Computed properties of CaCu5Si (P4/mmm)

This crystal was modelled from CaPd5Si (P4/mmm) by replacing Pd by Cu.

Structure relaxed by r2SCAN in our DFT code. Relaxed separately: PBEsol (our DFT code).

Computing times, on virtual CPUs of a shared AMD EPYC server
Method | k-points | One run
r2SCAN (our DFT code) | 9×9×5 | 36 s on 1 CPU
PBEsol (our DFT code) | 9×9×5 | 22 s on 1 CPU
SCAN (VASP) | 9×9×5 | not given
HSE06 (our DFT code) | 7×7×4 | 34 s on 4 CPUs
HSE12s (our DFT code) | 7×7×4 | 37 s on 4 CPUs
One run is the wall time to compute the 7-atom cell from scratch, at fixed geometry with those k-points, plus any analysis of its bands, orbitals and charges, which differs between methods.

The cell's proportions changed by 29% as it relaxed. A machine-learned potential finds that this structure, once disturbed, distorts and gains at least 198 meV per atom. The density of states is a broadened average over interpolated bands, and can be 20% or more from the value at the Fermi level itself.

The crystal is tetragonal (P4/mmm). Its primitive cell in extended XYZ format, in Å:
7
Lattice="4.2337 0 0 0 4.2337 0 0 0 5.7999" pbc="T T T"
Si 2.117 2.117 2.9
Ca 0 0 0
Cu 2.117 2.117 0
Cu 0 2.117 1.711
Cu 0 2.117 4.089
Cu 2.117 0 1.711
Cu 2.117 0 4.089

Formation energy (eV/atom): r2SCAN gives 0.149, PBEsol gives 0.128
Volume per atom (Å³): r2SCAN gives 14.85, PBEsol gives 14.59
Density of states at E_F (states/eV per atom): r2SCAN gives 0.25, PBEsol gives 0.27
Highest phonon at Γ (cm⁻¹): PBEsol gives 325

It has no band gap in r2SCAN. It has none in HSE06 or HSE12s either. The machine-learned potential SevenNet-l3i5 has no result, as it relaxes the crystal to another structure.

At 0 K, PBEsol finds it unstable against strain. In r2SCAN it is unstable against its elements.